TmFe6Ga6 (Immm)

The starting structure is Materials Project mp-1103553.

Method
VASP relaxed the atoms and the lattice in PBE, with PBE PAW potentials (Fe_pv, Ga_d, Tm_3), a 520 eV cutoff, Gaussian smearing of 0.1 eV and 6×6×6 k-points along the computed cell's own vectors. The spins are collinear and spin–orbit coupling is left out, so no moment has an orbital part. An atom's moment is the part within a sphere round it, so the atoms' moments needn't add up to the cell's. In a test, such moments on V to Ni lay typically 0.2 to 0.4 μB from measured ordered moments. In a test, a search of spin orders like the one below ended with antiparallel spins for three in four known antiferromagnets, and with parallel ones for seven in eight ferromagnets.

Computing times, on virtual CPUs of a shared server
Method | k-points | Work | Runs | Total CPU time
PBE (VASP) | 6×6×6 | 1 cell of 13 atoms, relaxed | 6 | 5.2 h
A total includes any relaxation, mostly from another method's geometry, and further runs for band edges, spin states, other properties or references, whose cells and meshes can differ.

The 4f electrons of Tm are frozen in the core, as in Tm³⁺, so no computed moment includes theirs. By Hund's rules the free ion has 7 μB, from spin and orbit together, and a crystal's field can lower that. The PBE formation energy is against the pure elements, each relaxed by the same method, and has no fitted corrections. In a test on known compounds, such values lay typically 0.05 eV per atom from measured enthalpies, and over 0.18 in one case of ten. It doesn't show whether the crystal is stable against other compounds.

Results
Net spin moment of the 13-atom cell, without the 4f electrons of Tm: PBE gives 10.88 μB
Formation energy: PBE gives −0.315 eV/atom
Volume: PBE gives 14.13 Å³ per atom

In PBE the state given has parallel spins, and no gap or one of under 0.1 eV. Its spins started with sizes of 3 μB on Fe. The crystal was first relaxed from a start with parallel spins, and two other patterns of signs were then tried at that geometry. The first state is the one given. The nearest other had antiparallel spins that cancel, and lay 23 meV per atom of Fe above it. An order that wasn't tried may lie lower. The relaxation kept the symmetry of the atoms and their starting spins. Any distortions of under 0.02 Å were then averaged out.

Structure
The crystal is orthorhombic (Immm). Its 13-atom cell in extended XYZ format, in Å:
13
Lattice="-2.5085 4.2392 4.3188 2.5085 -4.2392 4.3188 2.5085 4.2392 -4.3188" pbc="T T T"
Fe 0 2.179 4.319
Fe 2.509 2.06 0
Fe 1.254 2.12 -2.159
Fe 1.254 -2.12 2.159
Fe -1.254 2.12 2.159
Fe 1.254 2.12 2.159
Ga 0 2.813 0
Ga 0 5.666 0
Ga 0 0 5.67
Ga 0 0 2.967
Ga 2.509 0 1.572
Ga 0 4.239 2.747
Tm 0 0 0

Spin moments in μB, without the 4f electrons of Tm, in the same order of atoms:
PBE: 1.96 1.96 1.91 1.91 1.91 1.91 −0.05 −0.05 −0.06 −0.06 −0.07 −0.07 −0.23